Relaxed structures: CdHgZnTe3

In CdHgZnTe3, every Te atom was replaced by S or Se. Each began in the structure of CdHgZnTe3, and the atoms and the lattice relaxed within its symmetry.

CdHgZnTe3 (Imm2), relaxed in PBEsol (VASP):
{"group": "Imm2", "cell": {"a": 4.492, "b": 4.499, "c": 19.091}, "sites": [["Cd", "2a", 0, 0, 0.0041], ["Hg", "2a", 0, 0, 0.329], ["Te", "2b", 0, 0.5, 0.241], ["Te", "2b", 0, 0.5, 0.5922], ["Te", "2b", 0, 0.5, 0.9172], ["Zn", "2a", 0, 0, 0.6666]]}

CdHgZnS3 (Imm2), relaxed in PBEsol (VASP):
{"group": "Imm2", "cell": {"a": 4.0, "b": 4.005, "c": 17.254}, "sites": [["Cd", "2b", 0, 0.5, 0.0059], ["Hg", "2b", 0, 0.5, 0.3277], ["S", "2a", 0, 0, 0.2375], ["S", "2a", 0, 0, 0.5946], ["S", "2a", 0, 0, 0.9181], ["Zn", "2b", 0, 0.5, 0.6661]]}
